Relaxed structures: HfSiO4

In HfSiO4, a fraction x of the Hf atoms was replaced by Ti. Every composition used one cell of 12 atoms with 2 of these sites, and the atoms and the lattice relaxed.

HfTiSi2O8 (I-4m2), relaxed in BLYP (SIESTA):
{"group": "I-4m2", "cell": {"a": 6.551, "c": 6.036}, "sites": [["Hf", "2a", 0, 0, 0], ["O", "8i", 0, 0.1902, 0.3181], ["O", "8i", 0, 0.3164, 0.9359], ["Si", "2b", 0, 0, 0.5], ["Si", "2d", 0, 0.5, 0.75], ["Ti", "2c", 0, 0.5, 0.25]]}
